Relaxed structures: HgAl2SeTe3

In HgAl2SeTe3, every Al atom was replaced by Sc, Ga or In. Each began in the structure of HgAl2SeTe3, and the atoms and the lattice relaxed within its symmetry.

HgAl2SeTe3 (P1), relaxed in optPBE-vdW (VASP):
7
Lattice="6.1882 0.0028 0.0012 -0.1223 6.2215 0.0042 -2.9362 -3.1474 5.8512" pbc="T T T"
Al 2.951 3.029 0.096
Se 1.626 1.637 1.593
Te 4.423 4.558 1.709
Al 0.077 3.016 2.885
Te 1.62 -1.396 4.241
Te -1.461 1.308 4.242
Hg 3.103 3.059 5.834

HgAl2SeTe3 (P1), relaxed in vdW-DF-cx (SIESTA):
7
Lattice="6.0572 0.0101 -0.0166 -0.1122 6.09 0.0148 -2.8949 -3.0746 5.8167" pbc="T T T"
Hg 0.014 0.022 0.015
Al 2.889 2.962 0.069
Se 1.632 1.548 1.614
Te 4.309 4.518 1.679
Al 0.055 2.943 2.875
Te 1.61 -1.345 4.186
Te -1.524 1.266 4.203

HgSc2SeTe3 (P1), relaxed in PBEsol (our DFT code):
7
Lattice="6.2389 0.057 -0.0735 -0.0687 6.056 0.0348 -3.0604 -3.0603 6.1626" pbc="T T T"
Sc 3.029 2.92 0.115
Se 1.577 1.457 1.599
Te 4.485 4.658 1.745
Sc 0.101 2.93 3.053
Te 1.706 -1.264 4.41
Te -1.616 1.315 4.525
Hg 3.037 3.005 6.096

HgSc2SeTe3 (P1), relaxed in optPBE-vdW (VASP):
7
Lattice="6.3739 0.0421 -0.0485 -0.0866 6.2633 0.0156 -3.0918 -3.1769 6.3233" pbc="T T T"
Sc 3.083 3.033 0.123
Se 1.6 1.577 1.626
Te 4.582 4.757 1.799
Sc 0.107 3.046 3.114
Te 1.728 -1.367 4.584
Te -1.558 1.362 4.642
Hg 3.096 3.023 6.234

HgSc2SeTe3 (P1), relaxed in vdW-DF-cx (SIESTA):
7
Lattice="6.2442 0.0638 -0.1245 -0.062 6.0189 0.0301 -3.1182 -3.0501 6.2272" pbc="T T T"
Hg 6.078 6.058 -0.091
Sc 3.026 2.873 0.061
Se 1.625 1.425 1.632
Te 4.451 4.621 1.723
Sc 0.095 2.888 3.069
Te 1.678 -1.207 4.383
Te -1.671 1.318 4.557

HgGa2SeTe3 (P1), relaxed in PBEsol (our DFT code):
7
Lattice="6.0013 -0.0074 -0.0015 -0.1287 6.0419 0.0068 -2.8451 -3.0492 5.7633" pbc="T T T"
Hg 0.005 0.018 0.019
Ga 2.863 2.938 0.059
Se 1.601 1.522 1.586
Te 4.259 4.465 1.682
Ga 0.05 2.924 2.853
Te 1.633 -1.347 4.155
Te -1.506 1.254 4.168

HgGa2SeTe3 (P1), relaxed in r2SCAN (our DFT code):
7
Lattice="6.1038 -0.0051 0.0026 -0.1285 6.1461 0.003 -2.8909 -3.1064 5.8038" pbc="T T T"
Hg 6.098 0.001 0.008
Ga 2.914 2.992 0.07
Se 1.594 1.598 1.567
Te 4.366 4.5 1.672
Ga 0.057 2.977 2.868
Te 1.615 -1.406 4.217
Te -1.469 1.306 4.224

HgGa2SeTe3 (P1), relaxed in optPBE-vdW (VASP):
7
Lattice="6.1668 -0.0006 -0.0008 -0.1252 6.2129 0.0074 -2.9263 -3.1384 5.8895" pbc="T T T"
Hg -0.003 0.006 0.008
Ga 2.949 3.027 0.069
Se 1.641 1.594 1.616
Te 4.386 4.577 1.716
Ga 0.056 3.011 2.916
Te 1.65 -1.391 4.255
Te -1.512 1.295 4.264

HgGa2SeTe3 (P1), relaxed in vdW-DF-cx (SIESTA):
7
Lattice="6.0387 0.006 -0.0175 -0.116 6.089 0.0165 -2.885 -3.0705 5.84" pbc="T T T"
Hg 0.019 0.032 0.031
Ga 2.882 2.961 0.05
Se 1.642 1.511 1.63
Te 4.277 4.531 1.686
Ga 0.047 2.946 2.898
Te 1.64 -1.334 4.191
Te -1.559 1.262 4.217

HgIn2SeTe3 (P1), relaxed in PBEsol (our DFT code):
7
Lattice="6.1526 0.0162 -0.0146 -0.1081 6.1577 0.0054 -2.9414 -3.1205 6.0892" pbc="T T T"
Hg 0.012 0.007 0.031
In 2.962 3.007 0.052
Se 1.649 1.407 1.655
Te 4.367 4.737 1.754
In 0.044 2.978 3.019
Te 1.806 -1.37 4.387
Te -1.696 1.266 4.406

HgIn2SeTe3 (P1), relaxed in r2SCAN (our DFT code):
7
Lattice="6.2648 0.0126 -0.0113 -0.114 6.2712 0.0007 -2.9896 -3.1807 6.1714" pbc="T T T"
Hg 0.001 -0.003 0.021
In 3.012 3.063 0.058
Se 1.636 1.488 1.64
Te 4.485 4.768 1.747
In 0.049 3.034 3.052
Te 1.789 -1.441 4.488
Te -1.66 1.328 4.497

HgIn2SeTe3 (P1), relaxed in optPBE-vdW (VASP):
7
Lattice="6.3197 0.0192 -0.0149 -0.1084 6.3297 0.0063 -3.0224 -3.2082 6.2451" pbc="T T T"
Hg 0.003 -0.002 0.024
In 3.044 3.095 0.058
Se 1.689 1.477 1.691
Te 4.495 4.844 1.792
In 0.05 3.064 3.096
Te 1.823 -1.416 4.51
Te -1.706 1.312 4.526

HgIn2SeTe3 (P1), relaxed in vdW-DF-cx (SIESTA):
7
Lattice="6.1843 0.0322 -0.0351 -0.0926 6.1885 0.0185 -2.985 -3.1312 6.1413" pbc="T T T"
Hg 0.025 0.024 0.039
In 2.978 3.018 0.046
Se 1.693 1.389 1.7
Te 4.375 4.791 1.754
In 0.042 2.993 3.051
Te 1.802 -1.339 4.395
Te -1.744 1.272 4.435

HgSc2SeTe3 (P1), held on the lattice of HgAl2SeTe3, relaxed in HSE06 (our DFT code):
7
Lattice="6.1207 -0.0043 0.0098 -0.128 6.1515 -0.006 -2.8925 -3.118 5.8037" pbc="T T T"
Sc 2.908 2.985 0.103
Se 1.661 1.395 1.622
Te 4.376 4.687 1.697
Sc 0.06 2.942 2.839
Te 1.754 -1.366 4.174
Te -1.64 1.269 4.195
Hg 3.225 -3.071 5.798

HgSc2SeTe3 (P1), held on the lattice of HgAl2SeTe3, relaxed in PBEsol (our DFT code):
7
Lattice="6.0345 -0.0042 -0.002 -0.1261 6.0582 0.0038 -2.8629 -3.0618 5.7589" pbc="T T T"
Sc 2.858 2.936 0.102
Se 1.696 1.334 1.667
Te 4.288 4.66 1.688
Sc 0.037 2.881 2.8
Te 1.715 -1.325 4.105
Te -1.677 1.224 4.142
Hg -2.82 -2.969 5.756

HgSc2SeTe3 (P1), held on the lattice of HgAl2SeTe3, relaxed in r2SCAN (our DFT code):
7
Lattice="6.1302 -0.0018 0.0038 -0.1257 6.1577 -0.0008 -2.904 -3.1175 5.8041" pbc="T T T"
Sc 2.914 2.986 0.108
Se 1.665 1.397 1.625
Te 4.383 4.696 1.69
Sc 0.058 2.945 2.838
Te 1.741 -1.364 4.171
Te -1.641 1.276 4.202
Hg 3.227 -3.064 5.79

HgSc2SeTe3 (P1), held on the lattice of HgAl2SeTe3, relaxed in optPBE-vdW (VASP):
7
Lattice="6.1884 0.0028 0.0008 -0.1223 6.2221 0.0045 -2.9368 -3.1474 5.851" pbc="T T T"
Sc 2.944 3.02 0.116
Se 1.695 1.423 1.658
Te 4.411 4.74 1.726
Sc 0.065 2.983 2.869
Te 1.742 -1.346 4.186
Te -1.643 1.271 4.216
Hg 3.246 -3.1 5.822

HgSc2SeTe3 (P1), held on the lattice of HgAl2SeTe3, relaxed in vdW-DF-cx (SIESTA):
7
Lattice="6.0567 0.0104 -0.0166 -0.112 6.0905 0.0148 -2.8948 -3.075 5.817" pbc="T T T"
Hg 0.035 0.119 0.015
Sc 2.876 2.945 0.091
Se 1.725 1.354 1.694
Te 4.306 4.672 1.685
Sc 0.041 2.889 2.839
Te 1.688 -1.31 4.116
Te -1.685 1.247 4.201
